Computed properties of Pb2CdSnTe4 (R-3m)

Pb2CdSnTe4 was built from Pb2CdSnSe4 (R-3m; itself made from Pb3CdSe4 by substitution) by replacing Se by Te.

How was it computed?
We optimised the atoms and lattice with plane-wave r2SCAN, keeping the symmetry. For comparison we relaxed it with the hybrid HSE06 and PBEsol.

Computing times, on virtual CPUs of a shared AMD EPYC server
Method | k-points | One run
r2SCAN | 7×7×7 | 86 s on 1 CPU
PBEsol | 7×7×7 | 46 s on 1 CPU
r2SCAN+SOC | 7×7×7 | 91 s on 4 CPUs
HSE06 | 4×4×4 | 76 s on 2 CPUs
HISS | 4×4×4 | 82 s on 2 CPUs
One run is the wall time to compute the 8-atom cell from scratch, at fixed geometry with those k-points, plus any analysis of its bands, orbitals and charges, which differs between methods. Semilocal runs correct the energies, forces and stresses of HSE06 and HISS for a coarse k-mesh, and a single run's time leaves them out.

Spin-orbit coupling is left out of the properties listed below, though the crystal holds Pb and Te. The HSE06 k-mesh is coarse, which can put its gap about 0.05 eV off.

Where are the atoms?
The crystal is trigonal (R-3m). Its primitive cell in fractional coordinates:
a, b, c = 4.511, 4.511, 14.953 Å; α, β, γ = 98.68°, 98.68°, 60°
Te 0.8746 0.8746 0.6237
Te 0.6294 0.6294 0.8882
Te 0.3706 0.3706 0.1118
Te 0.1254 0.1254 0.3763
Cd 0 0 0
Sn 0.5 0.5 0.5
Pb 0.7482 0.7482 0.2447
Pb 0.2518 0.2518 0.7553

Cd has 6 Te at 3.08 Å; Sn has 6 Te at 3.18 Å.

What is known of its stability?
At 0 K, PBEsol finds no imaginary vibration at the zone centre.

What does the calculation predict?
Property | Method and value
Band gap (eV) | r2SCAN gives 0.33, HSE06 gives 0.51, PBEsol gives 0.08
Formation energy (eV/atom) | r2SCAN gives −0.418, HSE06 gives −0.397, PBEsol gives −0.323
Volume per atom (Å³) | r2SCAN gives 32.44, HSE06 gives 32.23, PBEsol gives 31.12
Bulk modulus (GPa) | r2SCAN gives 45, PBEsol gives 48
Harmonic-mean electron mass (m_e) | r2SCAN gives 0.132, HSE06 gives 0.131
Harmonic-mean hole mass (m_e) | r2SCAN gives 0.24, HSE06 gives 0.23

In r2SCAN the gap is indirect; the conduction edge is mainly Pb p and Cd s.